Relaxed structures: Ag2HgGeTe4

In Ag2HgGeTe4, every Hg atom was replaced by Cu or Zn. Each began in the structure of Ag2HgGeTe4, and the atoms and the lattice relaxed within its symmetry.

Ag2HgGeTe4 (I-42m), relaxed in BEEF-vdW (VASP):
{"group": "I-42m", "cell": {"a": 6.538, "c": 12.889}, "sites": [["Ag", "4d", 0, 0.5, 0.25], ["Ge", "2b", 0, 0, 0.5], ["Hg", "2a", 0, 0, 0], ["Te", "8i", 0.2311, 0.2311, 0.6251]]}

Ag2HgGeTe4 (I-42m), relaxed in LDA (VASP):
{"group": "I-42m", "cell": {"a": 6.277, "c": 12.332}, "sites": [["Ag", "4d", 0, 0.5, 0.25], ["Ge", "2b", 0, 0, 0.5], ["Hg", "2a", 0, 0, 0], ["Te", "8i", 0.2358, 0.2358, 0.6277]]}

Ag2HgGeTe4 (I-42m), relaxed in HISS (our DFT code):
{"group": "I-42m", "cell": {"a": 6.307, "c": 12.832}, "sites": [["Ag", "4d", 0, 0.5, 0.25], ["Ge", "2b", 0, 0, 0.5], ["Hg", "2a", 0, 0, 0], ["Te", "8i", 0.2322, 0.2322, 0.6217]]}

Ag2CuGeTe4 (I-42m), relaxed in PBEsol (our DFT code):
{"group": "I-42m", "cell": {"a": 5.949, "c": 12.849}, "sites": [["Ag", "4d", 0, 0.5, 0.25], ["Cu", "2a", 0, 0, 0], ["Ge", "2b", 0, 0, 0.5], ["Te", "8i", 0.2423, 0.2423, 0.1174]]}

Ag2CuGeTe4 (I-42m), relaxed in BEEF-vdW (VASP):
{"group": "I-42m", "cell": {"a": 6.108, "c": 13.338}, "sites": [["Ag", "4d", 0, 0.5, 0.25], ["Cu", "2a", 0, 0, 0], ["Ge", "2b", 0, 0, 0.5], ["Te", "8i", 0.2451, 0.2451, 0.1157]]}

Ag2CuGeTe4 (I-42m), relaxed in HSE06 (our DFT code):
{"group": "I-42m", "cell": {"a": 5.989, "c": 13.153}, "sites": [["Ag", "4d", 0, 0.5, 0.25], ["Cu", "2a", 0, 0, 0], ["Ge", "2b", 0, 0, 0.5], ["Te", "8i", 0.2477, 0.2477, 0.115]]}

Ag2CuGeTe4 (I-42m), relaxed in LDA (CP2K):
{"group": "I-42m", "cell": {"a": 5.949, "c": 12.734}, "sites": [["Ag", "4d", 0, 0.5, 0.25], ["Cu", "2a", 0, 0, 0], ["Ge", "2b", 0, 0, 0.5], ["Te", "8i", 0.2432, 0.2432, 0.1173]]}

Ag2ZnGeTe4 (I-42m), relaxed in LDA (VASP):
{"group": "I-42m", "cell": {"a": 6.08, "c": 12.498}, "sites": [["Ag", "4d", 0, 0.5, 0.25], ["Ge", "2b", 0, 0, 0.5], ["Te", "8i", 0.2493, 0.2493, 0.6218], ["Zn", "2a", 0, 0, 0]]}

Ag2ZnGeTe4 (I-42m), relaxed in r2SCAN+SOC (our DFT code):
{"group": "I-42m", "cell": {"a": 6.155, "c": 12.957}, "sites": [["Ag", "4d", 0, 0.5, 0.25], ["Ge", "2b", 0, 0, 0.5], ["Te", "8i", 0.2468, 0.2468, 0.619], ["Zn", "2a", 0, 0, 0]]}

Ag2ZnGeTe4 (I-42m), relaxed in HISS (our DFT code):
{"group": "I-42m", "cell": {"a": 6.12, "c": 12.998}, "sites": [["Ag", "4d", 0, 0.5, 0.25], ["Ge", "2b", 0, 0, 0.5], ["Te", "8i", 0.2436, 0.2436, 0.617], ["Zn", "2a", 0, 0, 0]]}
